Relaxed structures: MgLa

In MgLa, every Mg atom was replaced by Al or In. Each began in the structure of MgLa, and the atoms and the lattice relaxed within its symmetry.

MgLa (Pm-3m), relaxed in BEEF-vdW (VASP):
{"group": "Pm-3m", "cell": {"a": 3.973}, "sites": [["La", "1b", 0.5, 0.5, 0.5], ["Mg", "1a", 0, 0, 0]]}

MgLa (Pm-3m), relaxed in r2SCAN+D3(BJ) (our DFT code):
{"group": "Pm-3m", "cell": {"a": 3.942}, "sites": [["La", "1b", 0.5, 0.5, 0.5], ["Mg", "1a", 0, 0, 0]]}

MgLa (Pm-3m), relaxed in HISS (our DFT code):
{"group": "Pm-3m", "cell": {"a": 4.002}, "sites": [["La", "1b", 0.5, 0.5, 0.5], ["Mg", "1a", 0, 0, 0]]}

AlLa (Pm-3m), relaxed in BEEF-vdW (VASP):
{"group": "Pm-3m", "cell": {"a": 3.806}, "sites": [["Al", "1a", 0, 0, 0], ["La", "1b", 0.5, 0.5, 0.5]]}

AlLa (Pm-3m), relaxed in AM05 (VASP):
{"group": "Pm-3m", "cell": {"a": 3.752}, "sites": [["Al", "1a", 0, 0, 0], ["La", "1b", 0.5, 0.5, 0.5]]}

AlLa (Pm-3m), relaxed in r2SCAN+D3(BJ) (our DFT code):
{"group": "Pm-3m", "cell": {"a": 3.785}, "sites": [["Al", "1a", 0, 0, 0], ["La", "1b", 0.5, 0.5, 0.5]]}

AlLa (Pm-3m), relaxed in HISS (our DFT code):
{"group": "Pm-3m", "cell": {"a": 3.806}, "sites": [["Al", "1a", 0, 0, 0], ["La", "1b", 0.5, 0.5, 0.5]]}

AlLa (Pm-3m), relaxed in LDA (CP2K):
{"group": "Pm-3m", "cell": {"a": 3.746}, "sites": [["Al", "1a", 0, 0, 0], ["La", "1b", 0.5, 0.5, 0.5]]}

InLa (Pm-3m), relaxed in r2SCAN+D3(BJ) (our DFT code):
{"group": "Pm-3m", "cell": {"a": 3.933}, "sites": [["In", "1a", 0, 0, 0], ["La", "1b", 0.5, 0.5, 0.5]]}

InLa (Pm-3m), relaxed in HISS (our DFT code):
{"group": "Pm-3m", "cell": {"a": 3.953}, "sites": [["In", "1a", 0, 0, 0], ["La", "1b", 0.5, 0.5, 0.5]]}

InLa (Pm-3m), relaxed in LDA (CP2K):
{"group": "Pm-3m", "cell": {"a": 3.871}, "sites": [["In", "1a", 0, 0, 0], ["La", "1b", 0.5, 0.5, 0.5]]}

AlLa (Pm-3m), held on the lattice of MgLa, relaxed in r2SCAN (our DFT code):
{"group": "Pm-3m", "cell": {"a": 3.976}, "sites": [["Al", "1a", 0, 0, 0], ["La", "1b", 0.5, 0.5, 0.5]]}

AlLa (Pm-3m), held on the lattice of MgLa, relaxed in PBEsol (our DFT code):
{"group": "Pm-3m", "cell": {"a": 3.906}, "sites": [["Al", "1a", 0, 0, 0], ["La", "1b", 0.5, 0.5, 0.5]]}

AlLa (Pm-3m), held on the lattice of MgLa, relaxed in BEEF-vdW (VASP):
{"group": "Pm-3m", "cell": {"a": 3.974}, "sites": [["Al", "1a", 0, 0, 0], ["La", "1b", 0.5, 0.5, 0.5]]}

AlLa (Pm-3m), held on the lattice of MgLa, relaxed in AM05 (VASP):
{"group": "Pm-3m", "cell": {"a": 3.917}, "sites": [["Al", "1a", 0, 0, 0], ["La", "1b", 0.5, 0.5, 0.5]]}

AlLa (Pm-3m), held on the lattice of MgLa, relaxed in r2SCAN+D3(BJ) (our DFT code):
{"group": "Pm-3m", "cell": {"a": 3.942}, "sites": [["Al", "1a", 0, 0, 0], ["La", "1b", 0.5, 0.5, 0.5]]}

AlLa (Pm-3m), held on the lattice of MgLa, relaxed in HISS (our DFT code):
{"group": "Pm-3m", "cell": {"a": 4.002}, "sites": [["Al", "1a", 0, 0, 0], ["La", "1b", 0.5, 0.5, 0.5]]}

AlLa (Pm-3m), held on the lattice of MgLa, relaxed in HSE06 (our DFT code):
{"group": "Pm-3m", "cell": {"a": 3.984}, "sites": [["Al", "1a", 0, 0, 0], ["La", "1b", 0.5, 0.5, 0.5]]}

AlLa (Pm-3m), held on the lattice of MgLa, relaxed in LDA (CP2K):
{"group": "Pm-3m", "cell": {"a": 3.904}, "sites": [["Al", "1a", 0, 0, 0], ["La", "1b", 0.5, 0.5, 0.5]]}
